Relaxed structures: MgV2O6

In MgV2O6, one O atom in 36 (5-fold site) was replaced by P or Se. All runs used one cell of 54 atoms, in which the atoms and the lattice relaxed.

P substituting for O (5-fold site) in MgV2O6 (C2/m), 1 in 36, spin-polarized, relaxed in PBEsol:
54
Lattice="3.1146 5.1982 7.4314 3.1146 -5.1982 7.4314 9.8055 0 1.2765" pbc="T T T"
O 5.822 0 1.94
O 8.721 0 2.538
V 6.925 0 3.176
O 6.922 -1.762 3.729
O 6.922 1.762 3.729
P 9.767 0 3.842
O 6.519 0 5.105
O 11.213 -1.569 5.64
O 11.213 1.569 5.64
V 6.368 -1.769 5.69
V 6.368 1.769 5.69
O 4.76 -1.871 5.925
O 4.76 1.871 5.925
V 10.924 -3.397 6.208
V 10.924 3.397 6.208
V 11.033 0 6.493
O 9.491 -3.322 6.972
O 9.491 3.322 6.972
Mg 3.219 -1.716 7.217
O 7.127 -1.645 7.189
O 7.127 1.645 7.189
Mg 3.219 1.716 7.217
O 12.12 -3.494 7.374
O 9.66 0 7.361
O 12.12 3.494 7.374
O 12.326 0 7.555
O 4.032 -3.361 8.142
O 4.032 3.361 8.142
Mg 7.936 -3.457 8.321
Mg 7.936 3.457 8.321
O 4.084 0 8.351
Mg 7.935 0 8.379
O 8.721 -1.826 9.412
O 8.721 1.826 9.412
O 6.305 -3.692 9.515
O 6.305 3.692 9.515
V 4.697 -3.406 9.676
O 11.408 -1.669 9.68
O 6.392 0 9.684
O 11.408 1.669 9.68
V 4.697 3.406 9.676
V 4.774 0 9.871
V 10.006 -1.729 10.514
V 10.006 1.729 10.514
O 9.779 0 11.106
O 14.122 -1.747 11.631
O 14.122 1.747 11.631
O 9.99 -1.713 12.626
O 9.99 1.713 12.626
V 9.567 0 13.15
O 14.097 0 13.125
O 7.96 0 13.414
Mg 6.299 0 14.458
O 10.376 0 14.635

Se substituting for O (5-fold site) in MgV2O6 (C2/m), 1 in 36, relaxed in PBEsol:
54
Lattice="3.4674 5.1017 7.6773 3.4674 -5.1017 7.6773 10.0312 0 1.7032" pbc="T T T"
O 5.728 0 2.061
O 8.33 0 2.611
V 6.856 0 3.308
O 6.566 -1.689 3.955
O 6.566 1.689 3.955
Se 10.258 0 4.859
O 7.213 0 5.444
V 6.813 -1.697 6.048
V 6.813 1.697 6.048
O 12.012 -1.656 6.287
O 12.012 1.656 6.287
O 2.945 0 6.447
O 5.27 -1.683 6.539
O 5.27 1.683 6.539
V 11.69 -3.371 6.892
V 11.69 3.371 6.892
V 11.693 0 7.034
O 7.779 -1.701 7.438
O 7.779 1.701 7.438
O 10.211 -3.365 7.565
Mg 3.507 -1.663 7.561
Mg 3.507 1.663 7.561
O 10.211 3.365 7.565
O 10.314 0 7.885
O 12.818 -3.406 8.141
O 12.818 3.406 8.141
Mg 8.448 -3.41 8.618
O 4.31 -3.252 8.637
Mg 8.458 0 8.631
O 4.31 3.252 8.637
Mg 8.448 3.41 8.618
O 4.21 0 8.815
O 6.716 -3.55 9.714
O 6.738 0 9.656
O 6.716 3.55 9.714
O 9.144 -1.737 9.791
O 9.144 1.737 9.791
V 5.143 -3.318 10.085
V 5.143 3.318 10.085
V 5.197 0 10.17
O 11.774 -1.687 10.304
O 11.774 1.687 10.304
V 10.307 -1.702 11.008
V 10.307 1.702 11.008
O 9.99 0 11.631
O 14.822 -1.692 12.475
O 14.822 1.692 12.475
O 10.66 -1.7 13.108
O 10.66 1.7 13.108
V 10.268 0 13.72
O 15.443 0 13.954
O 8.728 0 14.242
O 11.256 0 15.085
Mg 6.963 0 15.203
